Relaxed structures: Ti3Cr3C4

In Ti3Cr3C4, every Cr atom was replaced by V, Nb or Mo. Each began in the structure of Ti3Cr3C4, and the atoms and the lattice relaxed within its symmetry.

Ti3Cr3C4 (P3m1), spin-polarized, unstable to distortion according to a learned potential, relaxed in r2SCAN (VASP) (doubtful):
{"group": "P3m1", "cell": {"a": 3.043, "c": 14.437}, "sites": [["C", "1a", 0, 0, 0.5868], ["C", "1a", 0, 0, 0.907], ["C", "1c", "2/3", "1/3", 0.0745], ["C", "1c", "2/3", "1/3", 0.4221], ["Cr", "1b", "1/3", "2/3", 0.5053], ["Cr", "1b", "1/3", "2/3", 0.9984], ["Cr", "1c", "2/3", "1/3", 0.8443], ["Ti", "1a", 0, 0, 0.1514], ["Ti", "1a", 0, 0, 0.35], ["Ti", "1c", "2/3", "1/3", 0.6601]]}

Ti3Cr3C4 (P3m1), spin-polarized, unstable to distortion according to a learned potential, relaxed in HSE06 (our DFT code) (doubtful):
{"group": "P3m1", "cell": {"a": 3.037, "c": 14.558}, "sites": [["C", "1a", 0, 0, 0.5869], ["C", "1a", 0, 0, 0.9069], ["C", "1c", "2/3", "1/3", 0.0761], ["C", "1c", "2/3", "1/3", 0.4204], ["Cr", "1b", "1/3", "2/3", 0.5049], ["Cr", "1b", "1/3", "2/3", 0.9994], ["Cr", "1c", "2/3", "1/3", 0.8454], ["Ti", "1a", 0, 0, 0.1511], ["Ti", "1a", 0, 0, 0.3513], ["Ti", "1c", "2/3", "1/3", 0.6576]]}

Ti3V3C4 (P3m1), spin-polarized, unstable to distortion according to a learned potential, relaxed in PBEsol (our DFT code):
{"group": "P3m1", "cell": {"a": 2.981, "c": 14.415}, "sites": [["C", "1a", 0, 0, 0.5868], ["C", "1a", 0, 0, 0.9102], ["C", "1c", "2/3", "1/3", 0.0775], ["C", "1c", "2/3", "1/3", 0.421], ["Ti", "1a", 0, 0, 0.1535], ["Ti", "1a", 0, 0, 0.3458], ["Ti", "1c", "2/3", "1/3", 0.6627], ["V", "1b", "1/3", "2/3", 0.504], ["V", "1b", "1/3", "2/3", 0.9952], ["V", "1c", "2/3", "1/3", 0.8433]]}

Ti3V3C4 (P3m1), spin-polarized, unstable to distortion according to a learned potential, relaxed in HSE06 (our DFT code):
{"group": "P3m1", "cell": {"a": 2.994, "c": 14.442}, "sites": [["C", "1a", 0, 0, 0.587], ["C", "1a", 0, 0, 0.9108], ["C", "1c", "2/3", "1/3", 0.0769], ["C", "1c", "2/3", "1/3", 0.4218], ["Ti", "1a", 0, 0, 0.1509], ["Ti", "1a", 0, 0, 0.3488], ["Ti", "1c", "2/3", "1/3", 0.6607], ["V", "1b", "1/3", "2/3", 0.5046], ["V", "1b", "1/3", "2/3", 0.9946], ["V", "1c", "2/3", "1/3", 0.8438]]}

Ti3Nb3C4 (P3m1), unstable to distortion according to a learned potential, relaxed in PBEsol (our DFT code):
{"group": "P3m1", "cell": {"a": 3.097, "c": 15.223}, "sites": [["C", "1a", 0, 0, 0.5879], ["C", "1a", 0, 0, 0.9135], ["C", "1c", "2/3", "1/3", 0.0902], ["C", "1c", "2/3", "1/3", 0.4106], ["Nb", "1b", "1/3", "2/3", 0.0018], ["Nb", "1b", "1/3", "2/3", 0.4992], ["Nb", "1c", "2/3", "1/3", 0.8383], ["Ti", "1a", 0, 0, 0.1594], ["Ti", "1a", 0, 0, 0.3427], ["Ti", "1c", "2/3", "1/3", 0.6563]]}

Ti3Nb3C4 (P3m1), unstable to distortion according to a learned potential, relaxed in r2SCAN (VASP):
{"group": "P3m1", "cell": {"a": 3.123, "c": 15.339}, "sites": [["C", "1a", 0, 0, 0.5885], ["C", "1a", 0, 0, 0.9127], ["C", "1c", "2/3", "1/3", 0.0898], ["C", "1c", "2/3", "1/3", 0.4109], ["Nb", "1b", "1/3", "2/3", 0.0013], ["Nb", "1b", "1/3", "2/3", 0.4997], ["Nb", "1c", "2/3", "1/3", 0.8384], ["Ti", "1a", 0, 0, 0.1585], ["Ti", "1a", 0, 0, 0.3434], ["Ti", "1c", "2/3", "1/3", 0.6567]]}

Ti3Nb3C4 (P3m1), unstable to distortion according to a learned potential, relaxed in HSE06 (our DFT code):
{"group": "P3m1", "cell": {"a": 3.103, "c": 15.313}, "sites": [["C", "1a", 0, 0, 0.5888], ["C", "1a", 0, 0, 0.9128], ["C", "1c", "2/3", "1/3", 0.0893], ["C", "1c", "2/3", "1/3", 0.4115], ["Nb", "1b", "1/3", "2/3", 0.0009], ["Nb", "1b", "1/3", "2/3", 0.5], ["Nb", "1c", "2/3", "1/3", 0.8386], ["Ti", "1a", 0, 0, 0.157], ["Ti", "1a", 0, 0, 0.3452], ["Ti", "1c", "2/3", "1/3", 0.6559]]}

Ti3Mo3C4 (P3m1), unstable to distortion according to a learned potential, relaxed in r2SCAN (VASP):
{"group": "P3m1", "cell": {"a": 3.086, "c": 14.91}, "sites": [["C", "1a", 0, 0, 0.5907], ["C", "1a", 0, 0, 0.9069], ["C", "1c", "2/3", "1/3", 0.0842], ["C", "1c", "2/3", "1/3", 0.4147], ["Mo", "1b", "1/3", "2/3", 0.5034], ["Mo", "1b", "1/3", "2/3", 0.9975], ["Mo", "1c", "2/3", "1/3", 0.8384], ["Ti", "1a", 0, 0, 0.1568], ["Ti", "1a", 0, 0, 0.3461], ["Ti", "1c", "2/3", "1/3", 0.6614]]}

Ti3Mo3C4 (P3m1), unstable to distortion according to a learned potential, relaxed in HSE06 (our DFT code):
{"group": "P3m1", "cell": {"a": 3.067, "c": 14.831}, "sites": [["C", "1a", 0, 0, 0.5915], ["C", "1a", 0, 0, 0.9064], ["C", "1c", "2/3", "1/3", 0.0831], ["C", "1c", "2/3", "1/3", 0.4153], ["Mo", "1b", "1/3", "2/3", 0.5041], ["Mo", "1b", "1/3", "2/3", 0.9965], ["Mo", "1c", "2/3", "1/3", 0.8391], ["Ti", "1a", 0, 0, 0.1551], ["Ti", "1a", 0, 0, 0.3481], ["Ti", "1c", "2/3", "1/3", 0.661]]}

Ti3Nb3C4 (P3m1), held on the lattice of Ti3Cr3C4, relaxed in PBEsol (our DFT code):
{"group": "P3m1", "cell": {"a": 2.971, "c": 14.002}, "sites": [["C", "1a", 0, 0, 0.5888], ["C", "1a", 0, 0, 0.9134], ["C", "1c", "2/3", "1/3", 0.0968], ["C", "1c", "2/3", "1/3", 0.4042], ["Nb", "1b", "1/3", "2/3", 0.0052], ["Nb", "1b", "1/3", "2/3", 0.4964], ["Nb", "1c", "2/3", "1/3", 0.8317], ["Ti", "1a", 0, 0, 0.1702], ["Ti", "1a", 0, 0, 0.332], ["Ti", "1c", "2/3", "1/3", 0.6613]]}

Ti3Nb3C4 (P3m1), held on the lattice of Ti3Cr3C4, relaxed in r2SCAN (VASP):
{"group": "P3m1", "cell": {"a": 3.044, "c": 14.439}, "sites": [["C", "1a", 0, 0, 0.5886], ["C", "1a", 0, 0, 0.9131], ["C", "1c", "2/3", "1/3", 0.0944], ["C", "1c", "2/3", "1/3", 0.4065], ["Nb", "1b", "1/3", "2/3", 0.0038], ["Nb", "1b", "1/3", "2/3", 0.4975], ["Nb", "1c", "2/3", "1/3", 0.834], ["Ti", "1a", 0, 0, 0.1665], ["Ti", "1a", 0, 0, 0.3356], ["Ti", "1c", "2/3", "1/3", 0.66]]}

Ti3Nb3C4 (P3m1), held on the lattice of Ti3Cr3C4, relaxed in HSE06 (our DFT code):
{"group": "P3m1", "cell": {"a": 3.038, "c": 14.565}, "sites": [["C", "1a", 0, 0, 0.589], ["C", "1a", 0, 0, 0.9131], ["C", "1c", "2/3", "1/3", 0.0934], ["C", "1c", "2/3", "1/3", 0.4074], ["Nb", "1b", "1/3", "2/3", 0.0033], ["Nb", "1b", "1/3", "2/3", 0.498], ["Nb", "1c", "2/3", "1/3", 0.8346], ["Ti", "1a", 0, 0, 0.1641], ["Ti", "1a", 0, 0, 0.3382], ["Ti", "1c", "2/3", "1/3", 0.659]]}
